Crystal record: NaBaLaTeO6 (F-43m)

NaBaLaTeO6 was modelled from LiBaPrTeO6 (F-43m) by replacing Pr by La, then replacing Li by Na.

The geometry is from r2SCAN (our DFT code, 500 eV cutoff) under symmetry constraints. Single-point runs followed with the hybrid HSE06@PBE (GPAW). Values from PBE (our DFT code) and the machine-learned potential SevenNet-l3i5 follow a separate relaxation.

Computing times, on virtual CPUs of a shared Intel Xeon (Granite Rapids) server
Method | k-points | One run
r2SCAN (our DFT code) | 5×5×5 | 33 s on 1 CPU
r2SCAN (VASP) | 5×5×5 | not given
PBE (our DFT code) | 5×5×5 | 13 s on 1 CPU
r2SCAN+D4 (VASP) | 5×5×5 | not given
HSE06@PBE (GPAW) | 3×3×3 | not given
SevenNet-l3i5 | n/a | under 1 s on 1 CPU
One run is the wall time to compute the 10-atom cell from scratch, at fixed geometry with those k-points, plus any analysis of its bands, orbitals and charges, which differs between methods.

A machine-learned potential finds that this structure, once disturbed, distorts and gains at least 91 meV per atom. Spin-orbit coupling is left out of the properties listed below, though the crystal holds Te.

data_NaBaLaTeO6
_symmetry_space_group_name_H-M 'F-43m'
_symmetry_Int_Tables_number 216
_cell_length_a 8.177
_cell_length_b 8.177
_cell_length_c 8.177
_cell_angle_alpha 90
_cell_angle_beta 90
_cell_angle_gamma 90
loop_
_atom_site_label
_atom_site_fract_x
_atom_site_fract_y
_atom_site_fract_z
Na1 0 0 0
O1 0 0 0.2663
Te1 0 0 0.5
Ba1 0.25 0.25 0.25
La1 0.25 0.25 0.75

Na has 6 O at 2.18 Å; Te has 6 O at 1.91 Å.

Property | r2SCAN | HSE06@PBE | PBE | SevenNet-l3i5
Band gap (eV) | 3.56 | 5.46 | 2.80 | n/a
Formation energy (eV/atom) | −2.413 | n/a | −2.139 | −2.168
Volume per atom (Å³) | 13.67 | n/a | 14.10 | 14.16
Harmonic-mean electron mass (m_e) | n/a | n/a | 2.910 | n/a
Highest TO phonon at Γ (cm⁻¹) | n/a | n/a | 722 | 730

In r2SCAN the gap is direct; the valence edge is mainly O p; the conduction edge is mainly La f.

At 0 K, PBE finds it unstable, with imaginary vibration at the zone centre (down to 208i cm⁻¹).